Relaxed structures: Sr4GeSeI2

One point defect at a time was put into Sr4GeSeI2: Ge vacancy; Se vacancy; I vacancy (site 2 of 2). The perfect cell has 32 atoms. Its lattice was held, and the atoms relaxed.

Sr4GeSeI2 (P2/m), relaxed in r2SCAN+D3(BJ)-ATM:
{"group": "P2/m", "cell": {"a": 7.955, "b": 4.629, "c": 8.275, "beta": 108.87}, "sites": [["Ge", "1a", 0, 0, 0], ["I", "1f", 0, 0.5, 0.5], ["I", "1g", 0.5, 0, 0.5], ["Se", "1e", 0.5, 0.5, 0], ["Sr", "2m", 0.254, 0, 0.7991], ["Sr", "2n", 0.2237, 0.5, 0.2022]]}

A neutral Ge vacancy in Sr4GeSeI2 (P2/m), 32-atom cell, relaxed in r2SCAN:
{"group": "C2/m", "cell": {"a": 16.003, "b": 18.614, "c": 9.513, "beta": 123.94}, "sites": [["Ge", "2b", 0, 0.5, 0], ["Ge", "4g", 0, 0.2461, 0], ["I", "2c", 0, 0, 0.5], ["I", "2d", 0, 0.5, 0.5], ["I", "4h", 0, 0.2494, 0.5], ["I", "8j", 0.2484, 0.1235, 0.4963], ["Se", "8j", 0.2478, 0.1237, 0.9999], ["Sr", "4i", 0.2279, 0.5, 0.202], ["Sr", "4i", 0.2322, 0, 0.2037], ["Sr", "8j", 0.0114, 0.3752, 0.799], ["Sr", "8j", 0.0119, 0.1282, 0.7923], ["Sr", "8j", 0.2289, 0.25, 0.2026]]}

A neutral Ge vacancy in Sr4GeSeI2 (P2/m), 32-atom cell, relaxed in PBEsol:
{"group": "C2/m", "cell": {"a": 15.763, "b": 18.311, "c": 9.358, "beta": 123.98}, "sites": [["Ge", "2b", 0, 0.5, 0], ["Ge", "4g", 0, 0.2461, 0], ["I", "2c", 0, 0, 0.5], ["I", "2d", 0, 0.5, 0.5], ["I", "4h", 0, 0.2492, 0.5], ["I", "8j", 0.2485, 0.1236, 0.4962], ["Se", "8j", 0.2476, 0.1236, 0.9997], ["Sr", "4i", 0.2295, 0.5, 0.2051], ["Sr", "4i", 0.234, 0, 0.2069], ["Sr", "8j", 0.0113, 0.3752, 0.7962], ["Sr", "8j", 0.0116, 0.1278, 0.7909], ["Sr", "8j", 0.2309, 0.2502, 0.2056]]}

A neutral Ge vacancy in Sr4GeSeI2 (P2/m), 32-atom cell, relaxed in r2SCAN+D3(BJ)-ATM:
{"group": "C2/m", "cell": {"a": 15.909, "b": 18.514, "c": 9.443, "beta": 123.98}, "sites": [["Ge", "2b", 0, 0.5, 0], ["Ge", "4g", 0, 0.2461, 0], ["I", "2c", 0, 0, 0.5], ["I", "2d", 0, 0.5, 0.5], ["I", "4h", 0, 0.2496, 0.5], ["I", "8j", 0.2484, 0.1235, 0.4964], ["Se", "8j", 0.2477, 0.1237, 0.9999], ["Sr", "4i", 0.2285, 0.5, 0.2033], ["Sr", "4i", 0.2322, 0, 0.2046], ["Sr", "8j", 0.0113, 0.3752, 0.7978], ["Sr", "8j", 0.0116, 0.1279, 0.7917], ["Sr", "8j", 0.2297, 0.2501, 0.204]]}

A neutral Se vacancy in Sr4GeSeI2 (P2/m), 32-atom cell, relaxed in r2SCAN:
{"group": "C2/m", "cell": {"a": 16.003, "b": 18.614, "c": 9.513, "beta": 123.94}, "sites": [["Ge", "8j", 0.2478, 0.1246, 0.9999], ["I", "2c", 0, 0, 0.5], ["I", "2d", 0, 0.5, 0.5], ["I", "4h", 0, 0.2501, 0.5], ["I", "8j", 0.247, 0.3742, 0.4952], ["Se", "2b", 0, 0.5, 0], ["Se", "4g", 0, 0.2515, 0], ["Sr", "4i", 0.2364, 0, 0.201], ["Sr", "4i", 0.2402, 0.5, 0.2016], ["Sr", "8j", 0.0211, 0.125, 0.7997], ["Sr", "8j", 0.0243, 0.3755, 0.8004], ["Sr", "8j", 0.239, 0.2505, 0.2012]]}

A neutral Se vacancy in Sr4GeSeI2 (P2/m), 32-atom cell, relaxed in PBEsol:
{"group": "C2/m", "cell": {"a": 15.763, "b": 18.311, "c": 9.358, "beta": 123.98}, "sites": [["Ge", "8j", 0.2471, 0.1244, 0.9994], ["I", "2c", 0, 0, 0.5], ["I", "2d", 0, 0.5, 0.5], ["I", "4h", 0, 0.2497, 0.5], ["I", "8j", 0.2463, 0.3741, 0.4949], ["Se", "2b", 0, 0.5, 0], ["Se", "4g", 0, 0.2516, 0], ["Sr", "4i", 0.236, 0, 0.203], ["Sr", "4i", 0.2404, 0.5, 0.2046], ["Sr", "8j", 0.0191, 0.1245, 0.7976], ["Sr", "8j", 0.0232, 0.3754, 0.7982], ["Sr", "8j", 0.2394, 0.2505, 0.2039]]}

A neutral Se vacancy in Sr4GeSeI2 (P2/m), 32-atom cell, relaxed in r2SCAN+D3(BJ)-ATM:
{"group": "C2/m", "cell": {"a": 15.909, "b": 18.514, "c": 9.443, "beta": 123.98}, "sites": [["Ge", "8j", 0.2475, 0.1245, 0.9999], ["I", "2c", 0, 0, 0.5], ["I", "2d", 0, 0.5, 0.5], ["I", "4h", 0, 0.2499, 0.5], ["I", "8j", 0.2469, 0.3742, 0.4952], ["Se", "2b", 0, 0.5, 0], ["Se", "4g", 0, 0.2515, 0], ["Sr", "4i", 0.236, 0, 0.2019], ["Sr", "4i", 0.2403, 0.5, 0.2025], ["Sr", "8j", 0.0201, 0.1245, 0.7988], ["Sr", "8j", 0.0239, 0.3754, 0.7992], ["Sr", "8j", 0.2392, 0.2505, 0.2023]]}

A neutral I vacancy (site 2 of 2) in Sr4GeSeI2 (P2/m), 32-atom cell, spin-polarized, relaxed in r2SCAN:
{"group": "C2/m", "cell": {"a": 16.003, "b": 18.614, "c": 9.513, "beta": 123.94}, "sites": [["Ge", "2a", 0, 0, 0], ["Ge", "2b", 0, 0.5, 0], ["Ge", "4g", 0, 0.2498, 0], ["I", "2d", 0, 0.5, 0.5], ["I", "4h", 0, 0.25, 0.5], ["I", "8j", 0.2499, 0.3749, 0.5003], ["Se", "8j", 0.2495, 0.3748, 0.9986], ["Sr", "4i", 0.2274, 0.5, 0.1998], ["Sr", "4i", 0.2274, 0, 0.2002], ["Sr", "8j", 0.0107, 0.3749, 0.7985], ["Sr", "8j", 0.0112, 0.1251, 0.7982], ["Sr", "8j", 0.2271, 0.2503, 0.2001]]}

A neutral I vacancy (site 2 of 2) in Sr4GeSeI2 (P2/m), 32-atom cell, spin-polarized, relaxed in PBEsol:
{"group": "C2/m", "cell": {"a": 15.763, "b": 18.311, "c": 9.358, "beta": 123.98}, "sites": [["Ge", "2a", 0, 0, 0], ["Ge", "2b", 0, 0.5, 0], ["Ge", "4g", 0, 0.2495, 0], ["I", "2d", 0, 0.5, 0.5], ["I", "4h", 0, 0.2501, 0.5], ["I", "8j", 0.2498, 0.3749, 0.5005], ["Se", "8j", 0.2496, 0.3749, 0.9986], ["Sr", "4i", 0.2291, 0.5, 0.2025], ["Sr", "4i", 0.2293, 0, 0.203], ["Sr", "8j", 0.0105, 0.3748, 0.7957], ["Sr", "8j", 0.0109, 0.1247, 0.7949], ["Sr", "8j", 0.2288, 0.2504, 0.2028]]}

A neutral I vacancy (site 2 of 2) in Sr4GeSeI2 (P2/m), 32-atom cell, spin-polarized, relaxed in r2SCAN+D3(BJ)-ATM:
{"group": "C2/m", "cell": {"a": 15.909, "b": 18.514, "c": 9.443, "beta": 123.98}, "sites": [["Ge", "2a", 0, 0, 0], ["Ge", "2b", 0, 0.5, 0], ["Ge", "4g", 0, 0.2495, 0], ["I", "2d", 0, 0.5, 0.5], ["I", "4h", 0, 0.2501, 0.5], ["I", "8j", 0.2498, 0.3749, 0.5002], ["Se", "8j", 0.2495, 0.3748, 0.9988], ["Sr", "4i", 0.2281, 0, 0.2014], ["Sr", "4i", 0.2283, 0.5, 0.2015], ["Sr", "8j", 0.0106, 0.3748, 0.7977], ["Sr", "8j", 0.0109, 0.1248, 0.7965], ["Sr", "8j", 0.2276, 0.2502, 0.2013]]}
